Computed properties of Rh2Cu4Al9 (P-3m1)

Rh2Cu4Al9 was modelled from Ni2Cu4Al9 (P-3m1; itself made from Cu2Al3 by substitution) by replacing Ni by Rh.

How was it computed?
We optimised the atoms and lattice with plane-wave r2SCAN in VASP, keeping the symmetry. For comparison we relaxed it with PBEsol (VASP) and the machine-learned potential SevenNet-0.

Computing times, on virtual CPUs of a shared Intel Xeon server
Method | k-points | One run
r2SCAN (VASP) | 9×9×2 | 3.3 min on 8 CPUs
PBEsol (VASP) | 9×9×2 | 2.9 min on 2 CPUs
MS-PBEl (VASP) | 9×9×2 | 7.5 min on 4 CPUs
SevenNet-0 | n/a | under 1 s on 1 CPU
One run is the wall time to compute the 15-atom cell from scratch, at fixed geometry with those k-points, plus any analysis of its bands, orbitals and charges, which differs between methods.

The density of states is a broadened average over interpolated bands, and can be 20% or more from the value at the Fermi level itself.

Where are the atoms?
The crystal is trigonal (P-3m1). Its primitive cell in fractional coordinates:
a, b, c = 4.139, 4.139, 15.047 Å; α, β, γ = 90°, 90°, 120°
Al 0 0 0.6531
Al 0.3333 0.6667 0.786
Al 0.6667 0.3333 0.8824
Al 0 0 0
Al 0.3333 0.6667 0.1176
Al 0.6667 0.3333 0.214
Al 0 0 0.3469
Al 0.3333 0.6667 0.453
Al 0.6667 0.3333 0.547
Rh 0.3333 0.6667 0.6222
Rh 0.6667 0.3333 0.3778
Cu 0.3333 0.6667 0.95
Cu 0.6667 0.3333 0.7204
Cu 0.3333 0.6667 0.2796
Cu 0.6667 0.3333 0.05

What does the calculation predict?
Property | Method and value
Formation energy (eV/atom) | r2SCAN gives −0.503, PBEsol gives −0.458, SevenNet-0 gives −0.471
Volume per atom (Å³) | r2SCAN gives 14.88, PBEsol gives 14.84, SevenNet-0 gives 15.16
Bulk modulus (GPa) | SevenNet-0 gives 116
Density of states within 0.4 eV of E_F (states/eV per atom) | r2SCAN gives 0.19, PBEsol gives 0.21

It has no band gap in r2SCAN.

What is known of its stability?
At 0 K, SevenNet-0 finds no imaginary vibration in a supercell of 60 atoms.